Relaxed structures: CrPdAu2

In CrPdAu2, a fraction x of the Au atoms was replaced by Ag. Every composition used one cell of 8 atoms with 4 of these sites, and the atoms and the lattice relaxed.

CrPdAu2 (P4/mmm), spin-polarized, relaxed in HSE06:
{"group": "P4/mmm", "cell": {"a": 3.991, "c": 4.112}, "sites": [["Au", "2e", 0, 0.5, 0.5], ["Cr", "1a", 0, 0, 0], ["Pd", "1c", 0.5, 0.5, 0]]}

Cr2Pd2AgAu3 (Fmmm), spin-polarized, relaxed in PBEsol:
{"group": "Fmmm", "cell": {"a": 7.845, "b": 7.968, "c": 7.982}, "sites": [["Ag", "4b", 0, 0, 0.5], ["Au", "4a", 0, 0, 0], ["Au", "8e", 0.25, 0.25, 0], ["Cr", "8c", 0, 0.25, 0.25], ["Pd", "8d", 0.25, 0, 0.25]]}

CrPdAgAu (Pmmm), spin-polarized, relaxed in r2SCAN:
{"group": "Pmmm", "cell": {"a": 3.919, "b": 4.06, "c": 4.066}, "sites": [["Ag", "1g", 0, 0.5, 0.5], ["Au", "1f", 0.5, 0.5, 0], ["Cr", "1a", 0, 0, 0], ["Pd", "1d", 0.5, 0, 0.5]]}

CrPdAgAu (Pmmm), spin-polarized, relaxed in PBEsol:
{"group": "Pmmm", "cell": {"a": 3.879, "b": 4.006, "c": 4.009}, "sites": [["Ag", "1g", 0, 0.5, 0.5], ["Au", "1d", 0.5, 0, 0.5], ["Cr", "1a", 0, 0, 0], ["Pd", "1f", 0.5, 0.5, 0]]}

CrPdAgAu (Pmmm), spin-polarized, relaxed in HSE06:
{"group": "Pmmm", "cell": {"a": 3.938, "b": 4.054, "c": 4.125}, "sites": [["Ag", "1g", 0, 0.5, 0.5], ["Au", "1d", 0.5, 0, 0.5], ["Cr", "1a", 0, 0, 0], ["Pd", "1f", 0.5, 0.5, 0]]}

Cr2Pd2Ag3Au (Fmmm), spin-polarized, relaxed in PBEsol:
{"group": "Fmmm", "cell": {"a": 7.777, "b": 7.91, "c": 8.099}, "sites": [["Ag", "4b", 0, 0, 0.5], ["Ag", "8e", 0.25, 0.25, 0], ["Au", "4a", 0, 0, 0], ["Cr", "8d", 0.25, 0, 0.25], ["Pd", "8c", 0, 0.25, 0.25]]}

CrPdAg2 (P4/mmm), spin-polarized, relaxed in r2SCAN:
{"group": "P4/mmm", "cell": {"a": 3.958, "c": 4.139}, "sites": [["Ag", "2e", 0, 0.5, 0.5], ["Cr", "1a", 0, 0, 0], ["Pd", "1c", 0.5, 0.5, 0]]}

CrPdAg2 (P4/mmm), spin-polarized, relaxed in PBEsol:
{"group": "P4/mmm", "cell": {"a": 3.905, "c": 4.087}, "sites": [["Ag", "2e", 0, 0.5, 0.5], ["Cr", "1a", 0, 0, 0], ["Pd", "1c", 0.5, 0.5, 0]]}

CrPdAg2 (P4/mmm), spin-polarized, relaxed in HSE06:
{"group": "P4/mmm", "cell": {"a": 3.99, "c": 4.177}, "sites": [["Ag", "2e", 0, 0.5, 0.5], ["Cr", "1a", 0, 0, 0], ["Pd", "1c", 0.5, 0.5, 0]]}
